Monoclinic Sc2Ti4C3 from first principles

This crystal was derived from Sc2C (R-3m) by replacing 66.7% of the Sc by Zr in an ordered pattern, then replacing Zr by Ti.

We optimised the atoms and lattice with plane-wave r2SCAN, keeping the symmetry. For comparison we relaxed it with the hybrid HSE06 and PBEsol.

Computing times, on virtual CPUs of a shared AMD EPYC server
Method | k-points | One run
r2SCAN | 6×6×6 | 56 s on 1 CPU
PBEsol | 6×6×6 | 39 s on 1 CPU
r2SCAN (second run) | 6×6×6 | 50 s on 1 CPU
HSE06 | 6×6×6 | 76 s on 4 CPUs
PBEsol+DMFT (w2dynamics) | 6×8×8 | not given
One run is the wall time to compute the 9-atom cell from scratch, at fixed geometry with those k-points, plus any analysis of its bands, orbitals and charges, which differs between methods. DMFT's k-points and times are for primitive cells, which can have fewer atoms, and one run covers its bands and all the iterations of its loop.

The formation energy's elemental references include diamond-cubic C. HSE06 tends to make a metal's bands too wide and its moments too large, so a GGA is often nearer to measurement. The density of states is a broadened average over interpolated bands, and can be 20% or more from the value at the Fermi level itself.

The crystal is monoclinic (C2/m). Its primitive cell in extended XYZ format, in Å:
9
Lattice="-0.004 5.4574 -0.0042 -4.7323 2.7322 -0.0084 -1.5706 0.9068 5.0595" pbc="T T T"
C -4.69 2.805 -0.008
C -1.621 2.657 -0.004
C -3.158 5.46 -0.008
Ti -1.582 2.751 3.944
Ti -4.756 8.181 3.936
Ti -3.13 3.645 1.107
Ti -1.572 6.343 1.107
Sc -3.098 5.425 3.772
Sc -4.788 6.401 1.271

Formation energy (eV/atom): r2SCAN gives −0.699, HSE06 gives −0.684, PBEsol gives −0.613
Volume per atom (Å³): r2SCAN gives 14.52, HSE06 gives 14.34, PBEsol gives 14.13
Bulk modulus (GPa): HSE06 gives 117, PBEsol gives 117
Density of states at E_F (states/eV per atom): r2SCAN gives 0.63, HSE06 gives 0.48, PBEsol gives 0.68
Shear modulus (GPa): HSE06 gives 75, PBEsol gives 71
Debye temperature from elasticity (K): HSE06 gives 582, PBEsol gives 567

It has no band gap in r2SCAN, and the states at the Fermi level are mainly Ti d and Sc d. It has none in HSE06 either. Dynamical mean-field theory (PBEsol+DMFT in w2dynamics; U = 3.7 eV and J = 0.57 eV on Ti d) describes the paramagnet at 600 K. Such results depend on U and J. The paramagnet is a Fermi liquid. It has a mass enhancement of 1.1 and no large unscreened d moment.

At 0 K, r2SCAN finds no imaginary vibration at the zone centre.